Relaxed structures: In2Ga5P7

One point defect at a time was put into In2Ga5P7: Ga-on-P antisite (site 1 of 4); In vacancy. The perfect cell has 28 atoms. Its lattice was held, and the atoms relaxed.

A neutral Ga-on-P antisite (site 1 of 4) in In2Ga5P7 (Imm2), 28-atom cell, relaxed in r2SCAN:
28
Lattice="3.9396 0 5.5665 3.9396 0 -5.5665 -1.9698 13.8673 2.7832" pbc="T T T"
P 3.942 0.014 -4.132
Ga 1.977 3.765 -2.786
Ga 1.969 11.99 -2.777
In 2.016 7.988 -2.735
P 2.008 5.757 -1.545
P 1.975 1.891 -1.34
P 5.905 1.935 -1.335
P 1.98 10.116 -1.34
Ga 0 1.905 0.008
Ga 3.94 1.852 0.013
Ga 3.937 10.194 0.044
Ga 0.001 13.861 0.014
In 3.941 5.777 0.098
Ga 3.94 8.093 1.135
P 0.001 8.067 1.195
P 0.001 3.775 1.446
P 0.001 11.955 1.437
P 3.938 12.058 1.444
P 3.94 3.682 1.473
Ga 1.969 0.059 2.795
Ga 1.963 3.791 2.778
In 1.922 7.994 2.83
Ga 1.97 11.97 2.789
P 1.934 5.773 4.023
P 1.959 10.107 4.231
P 1.967 13.844 4.225
In 3.941 5.837 5.522
Ga 3.94 10.091 5.54

A neutral Ga-on-P antisite (site 1 of 4) in In2Ga5P7 (Imm2), 28-atom cell, relaxed in PBEsol:
28
Lattice="3.9293 0 5.5496 3.9293 0 -5.5496 -1.9646 13.8149 2.7748" pbc="T T T"
P 3.931 0.014 -4.118
Ga 1.976 3.752 -2.775
Ga 1.965 11.943 -2.77
In 2.015 7.956 -2.733
P 2.011 5.74 -1.536
P 1.97 1.883 -1.333
P 5.889 1.933 -1.328
P 1.978 10.072 -1.338
Ga 3.93 1.839 0.012
Ga 0 1.9 0.007
Ga 3.926 10.167 0.044
Ga 0.001 13.807 0.013
In 3.93 5.747 0.112
Ga 3.932 8.064 1.129
P 0.001 8.033 1.185
P 0.001 3.767 1.439
P 0 11.907 1.432
P 3.927 12.022 1.444
P 3.93 3.66 1.476
Ga 1.963 0.066 2.784
Ga 1.955 3.782 2.77
In 1.912 7.961 2.813
Ga 1.963 11.92 2.779
P 1.921 5.758 4.015
P 1.949 10.061 4.217
P 1.961 13.787 4.216
In 3.93 5.817 5.498
Ga 3.929 10.051 5.516

A neutral In vacancy in In2Ga5P7 (Imm2), 28-atom cell, spin-polarized, relaxed in r2SCAN:
27
Lattice="3.9396 0 5.5665 3.9396 0 -5.5665 -1.9698 13.8673 2.7832" pbc="T T T"
Ga 1.965 0 -2.767
Ga 1.968 11.903 -2.776
Ga 1.97 3.925 -2.746
P 1.971 6.028 -1.679
P 1.971 1.941 -1.367
P 5.908 1.9 -1.368
P 1.97 13.839 -1.361
P 1.97 10.068 -1.252
Ga 3.943 1.924 0.008
In 0.032 5.953 -0.035
In 3.908 5.958 -0.034
Ga 3.984 9.941 0.047
Ga 3.943 13.839 0.014
P -0.005 3.807 1.421
P 3.944 3.818 1.42
P -0.232 8.032 1.405
P 4.178 8.029 1.41
P 0.003 11.925 1.425
P 3.934 11.909 1.425
Ga 1.971 3.8 2.748
In 1.972 7.973 2.7
Ga 1.969 11.937 2.803
P 1.969 5.783 4.006
P 1.969 10.042 4.223
P 1.969 13.862 4.2
Ga 3.936 1.911 5.57
Ga 3.894 9.951 5.612

A neutral In vacancy in In2Ga5P7 (Imm2), 28-atom cell, spin-polarized, relaxed in PBEsol (doubtful):
27
Lattice="3.9293 0 5.5496 3.9293 0 -5.5496 -1.9646 13.8149 2.7748" pbc="T T T"
Ga 1.96 3.956 -2.705
Ga 1.967 11.769 -2.729
P 1.959 6.107 -1.689
P 5.892 1.896 -1.356
P 1.961 1.952 -1.355
P 1.971 9.79 -1.396
P 1.963 13.758 -1.358
Ga -0.005 1.895 0.023
Ga 3.929 1.928 0.02
In 0.041 5.963 -0.012
In 3.883 5.973 -0.019
Ga 0.01 9.893 0.003
Ga 3.931 9.887 0.005
Ga -0.004 13.813 0.023
Ga 3.931 13.776 0.018
P -0.013 3.811 1.429
P 3.936 3.834 1.425
P 4.246 8.031 1.448
P 3.932 11.844 1.414
P 0.002 11.864 1.413
P -0.313 8.038 1.452
In 1.967 7.971 2.655
Ga 1.964 3.803 2.761
Ga 1.967 11.887 2.778
P 1.964 5.797 4.004
P 1.969 10.009 4.212
P 1.965 13.813 4.189
